Relaxed structures: PbCdSSe

Films of PbCdSSe with (11-20) faces were cut to different thicknesses. Each has the bulk's composition, and bare surfaces. The in-plane lattice was held at the bulk's, and all atoms relaxed.

PbCdSSe (P3m1), relaxed in r2SCAN (VASP):
{"group": "P3m1", "cell": {"a": 4.064, "c": 6.996}, "sites": [["Cd", "1c", "2/3", "1/3", 0.023], ["Pb", "1c", "2/3", "1/3", 0.5378], ["S", "1a", 0, 0, 0.8179], ["Se", "1b", "1/3", "2/3", 0.2629]]}

PbCdSSe (P3m1), relaxed in PBE (Quantum ESPRESSO):
{"group": "P3m1", "cell": {"a": 4.102, "c": 7.016}, "sites": [["Cd", "1c", "2/3", "1/3", 0.023], ["Pb", "1c", "2/3", "1/3", 0.538], ["S", "1a", 0, 0, 0.8176], ["Se", "1b", "1/3", "2/3", 0.2631]]}

The (11-20) surface of PbCdSSe (P3m1), 4.1 Å film, relaxed in r2SCAN (VASP):
8
Lattice="6.9955 0 0 0 7.0391 0 0 0 15.0348" pbc="T T F"
Se 5.24 2.93 6.108
S 1.303 6.455 6.356
Pb 3.218 1.173 7.523
Cd 6.737 1.173 7.519
Pb 3.218 4.693 7.512
Cd 6.737 4.693 7.515
S 1.303 2.936 8.679
Se 5.24 6.45 8.926

The (11-20) surface of PbCdSSe (P3m1), 4.1 Å film, relaxed in PBE (Quantum ESPRESSO):
8
Lattice="7.0147 0 0 0 7.106 0 0 0 15.0348" pbc="T T F"
Se 5.25 2.959 6.091
S 1.313 6.515 6.344
Pb 3.226 1.184 7.52
Cd 6.754 1.184 7.518
Pb 3.226 4.737 7.515
Cd 6.754 4.737 7.516
S 1.313 2.962 8.691
Se 5.25 6.512 8.943

The (11-20) surface of PbCdSSe (P3m1), 6.1 Å film, relaxed in r2SCAN (VASP):
12
Lattice="6.9955 0 0 0 7.0391 0 0 0 17.0696" pbc="T T F"
Se 5.596 3.503 6.422
Pb 2.924 1.02 6.473
S 0.993 6.25 6.479
Cd 6.573 1.198 6.904
S 1.57 2.339 8.535
Pb 3.87 4.187 8.535
Cd 0.234 4.746 8.535
Se 4.653 7.019 8.535
Cd 6.573 1.198 10.166
Pb 2.924 1.02 10.596
Se 5.596 3.503 10.647
S 0.993 6.25 10.591

The (11-20) surface of PbCdSSe (P3m1), 6.1 Å film, relaxed in PBE (Quantum ESPRESSO):
12
Lattice="7.0147 0 0 0 7.106 0 0 0 17.0696" pbc="T T F"
Se 5.613 3.523 6.381
S 0.976 6.312 6.447
Pb 2.935 1.037 6.472
Cd 6.59 1.21 6.875
S 1.577 2.382 8.535
Pb 3.904 4.206 8.535
Cd 0.248 4.815 8.535
Se 4.661 7.071 8.535
Cd 6.59 1.21 10.195
Pb 2.935 1.037 10.598
S 0.976 6.312 10.622
Se 5.613 3.523 10.689

The (11-20) surface of PbCdSSe (P3m1), 8.1 Å film, relaxed in r2SCAN (VASP):
16
Lattice="6.9955 0 0 0 7.0391 0 0 0 19.1044" pbc="T T F"
Se 5.449 3.064 6.049
S 1.001 5.997 6.536
Pb 3.521 1.156 6.733
Cd 6.941 1.173 7.15
Cd 6.272 4.739 7.915
Pb 2.869 4.924 8.222
S 1.789 2.366 8.508
Se 5.155 0.046 8.877
Se 5.155 3.565 10.228
S 1.789 5.885 10.597
Pb 2.869 1.404 10.882
Cd 6.272 1.219 11.19
Cd 6.941 4.693 11.955
Pb 3.521 4.676 12.371
S 1.001 2.477 12.569
Se 5.449 6.583 13.055

The (11-20) surface of PbCdSSe (P3m1), 8.1 Å film, relaxed in PBE (Quantum ESPRESSO):
16
Lattice="7.0147 0 0 0 7.106 0 0 0 19.1044" pbc="T T F"
Se 5.469 3.081 5.979
S 1.049 6.086 6.489
Pb 3.515 1.147 6.707
Cd 6.948 1.185 7.111
Cd 6.267 4.815 7.803
Pb 2.87 4.969 8.257
S 1.794 2.38 8.471
Se 5.174 0.023 8.868
Se 5.174 3.576 10.236
S 1.794 5.933 10.633
Pb 2.87 1.416 10.847
Cd 6.267 1.262 11.302
Cd 6.948 4.738 11.993
Pb 3.515 4.7 12.397
S 1.049 2.533 12.616
Se 5.469 6.634 13.125
